Relaxed structures: Hf2ZrTi2N5

In Hf2ZrTi2N5, one Zr atom in 4 was replaced by Sn or Ta. All runs used one cell of 40 atoms, in which the atoms and the lattice relaxed.

Sn substituting for Zr in Hf2ZrTi2N5 (R3m), 1 in 4, relaxed in LDA:
{"group": "R3m", "cell": {"a": 6.195, "c": 37.956}, "sites": [["Hf", "3a", 0, 0, 0.1031], ["Hf", "3a", 0, 0, 0.702], ["Hf", "9b", 0.0028, 0.5014, 0.7009], ["Hf", "9b", 0.167, 0.334, 0.4371], ["N", "3a", 0, 0, 0.1994], ["N", "3a", 0, 0, 0.4025], ["N", "3a", 0, 0, 0.5945], ["N", "3a", 0, 0, 0.804], ["N", "3a", 0, 0, 0.9998], ["N", "9b", 0.0004, 0.5002, 0.5943], ["N", "9b", 0.0006, 0.5003, 0.8041], ["N", "9b", 0.0022, 0.5011, 0.4027], ["N", "9b", 0.0039, 0.5019, 0.0002], ["N", "9b", 0.1676, 0.3351, 0.5327], ["Sn", "3a", 0, 0, 0.2948], ["Ti", "3a", 0, 0, 0.5031], ["Ti", "3a", 0, 0, 0.8949], ["Ti", "9b", 0.0013, 0.5007, 0.5026], ["Ti", "9b", 0.1713, 0.3427, 0.2291], ["Zr", "9b", 0.167, 0.334, 0.6303]]}

Ta substituting for Zr in Hf2ZrTi2N5 (R3m), 1 in 4, relaxed in LDA:
{"group": "R3m", "cell": {"a": 6.169, "c": 37.716}, "sites": [["Hf", "3a", 0, 0, 0.1035], ["Hf", "3a", 0, 0, 0.6996], ["Hf", "9b", 0.1667, 0.3334, 0.4368], ["Hf", "9b", 0.167, 0.3341, 0.0333], ["N", "3a", 0, 0, 0.1997], ["N", "3a", 0, 0, 0.4019], ["N", "3a", 0, 0, 0.5945], ["N", "3a", 0, 0, 0.8043], ["N", "3a", 0, 0, 0.9995], ["N", "9b", 0.0005, 0.5003, 0.4018], ["N", "9b", 0.0046, 0.5023, 0.9987], ["N", "9b", 0.1667, 0.3334, 0.1376], ["N", "9b", 0.1669, 0.3338, 0.5333], ["N", "9b", 0.1706, 0.3411, 0.9285], ["Ta", "3a", 0, 0, 0.2971], ["Ti", "3a", 0, 0, 0.5026], ["Ti", "3a", 0, 0, 0.8971], ["Ti", "9b", 0.0007, 0.5004, 0.5026], ["Ti", "9b", 0.0023, 0.5011, 0.8974], ["Zr", "9b", 0.1668, 0.3337, 0.6299]]}
